Computed properties of Zn2CdBe4STe6 (Cm)

Zn2CdBe4STe6 was modelled from Cd3Hg4STe6 (Cm; itself made from HgTe by substitution) by replacing 66.7% of the Cd by Zn in an ordered pattern, then replacing Hg by Be.

r2SCAN: meta-GGA DFT (VASP), gave the structure
HSE06: hybrid DFT (VASP), at the r2SCAN geometry
PBEsol: plane-wave DFT (VASP), relaxed for itself

Computing times, on virtual CPUs of a shared Intel Xeon server
Method | k-points | One run
r2SCAN (VASP) | 7×7×2 | 6.5 min on 8 CPUs
PBEsol (VASP) | 7×7×2 | 3.8 min on 2 CPUs
HSE06 (VASP) | 4×4×1 | 5 min on 16 CPUs
One run is the wall time to compute the 14-atom cell from scratch, at fixed geometry with those k-points, plus any analysis of its bands, orbitals and charges, which differs between methods.

Spin-orbit coupling is left out of the properties listed below, though the crystal holds Te. The formation energy's elemental references include the S8 molecule.

Property | Method and value
Band gap (eV) | r2SCAN gives 2.01, HSE06 gives 2.48, PBEsol gives 1.55
Formation energy (eV/atom) | r2SCAN gives −0.539, PBEsol gives −0.403
Volume per atom (Å³) | r2SCAN gives 24.46, PBEsol gives 23.84
Harmonic-mean electron mass (m_e) | PBEsol gives 0.459

In r2SCAN the gap is nearly direct; the valence edge is mainly Te p.

At 0 K, the machine-learned potential PET-MAD-S 1.6 finds no imaginary vibration in a supercell of 56 atoms.

The crystal is monoclinic (Cm). Its primitive cell in extended XYZ format, in Å:
14
Lattice="6.7473 -2.0491 -0.0362 6.7473 2.0491 -0.0362 -1.292 0 12.3934" pbc="T T T"
S 4.931 0 3.846
Cd 13.462 0 0.027
Zn 8.646 0 10.556
Zn 11.08 0 4.991
Te 12.332 0 7.322
Te 6.064 0 10.708
Te 1.21 0 2.578
Te 8.491 0 5.699
Te 2.572 0 9.105
Te 10.761 0 0.703
Be 7.077 0 3.638
Be 1.259 0 7.032
Be 3.69 0 2.112
Be 4.934 0 8.579

Cd has 4 Te at 2.77 to 2.78 Å.